Relaxed structures: TaNbCo6

In TaNbCo6, one Ta atom in 4 was replaced by Zr or Mo. All runs used one cell of 32 atoms, in which the atoms and the lattice relaxed.

Zr substituting for Ta in TaNbCo6 (Fm-3m), 1 in 4, relaxed in r2SCAN (VASP):
{"group": "Pm-3m", "cell": {"a": 7.222}, "sites": [["Co", "12i", 0, 0.2535, 0.2535], ["Co", "12j", 0.2506, 0.2506, 0.5], ["Nb", "1b", 0.5, 0.5, 0.5], ["Nb", "3d", 0, 0, 0.5], ["Ta", "3c", 0, 0.5, 0.5], ["Zr", "1a", 0, 0, 0]]}

Zr substituting for Ta in TaNbCo6 (Fm-3m), 1 in 4, relaxed in PBEsol (VASP):
{"group": "Pm-3m", "cell": {"a": 7.188}, "sites": [["Co", "12i", 0, 0.2534, 0.2534], ["Co", "12j", 0.2505, 0.2505, 0.5], ["Nb", "1b", 0.5, 0.5, 0.5], ["Nb", "3d", 0, 0, 0.5], ["Ta", "3c", 0, 0.5, 0.5], ["Zr", "1a", 0, 0, 0]]}

Mo substituting for Ta in TaNbCo6 (Fm-3m), 1 in 4, relaxed in r2SCAN (VASP):
{"group": "Pm-3m", "cell": {"a": 7.19}, "sites": [["Co", "12i", 0, 0.2471, 0.2471], ["Co", "12j", 0.2496, 0.2496, 0.5], ["Mo", "1a", 0, 0, 0], ["Nb", "1b", 0.5, 0.5, 0.5], ["Nb", "3d", 0, 0, 0.5], ["Ta", "3c", 0, 0.5, 0.5]]}

Mo substituting for Ta in TaNbCo6 (Fm-3m), 1 in 4, relaxed in PBEsol (VASP):
{"group": "Pm-3m", "cell": {"a": 7.157}, "sites": [["Co", "12i", 0, 0.2471, 0.2471], ["Co", "12j", 0.2496, 0.2496, 0.5], ["Mo", "1a", 0, 0, 0], ["Nb", "1b", 0.5, 0.5, 0.5], ["Nb", "3d", 0, 0, 0.5], ["Ta", "3c", 0, 0.5, 0.5]]}
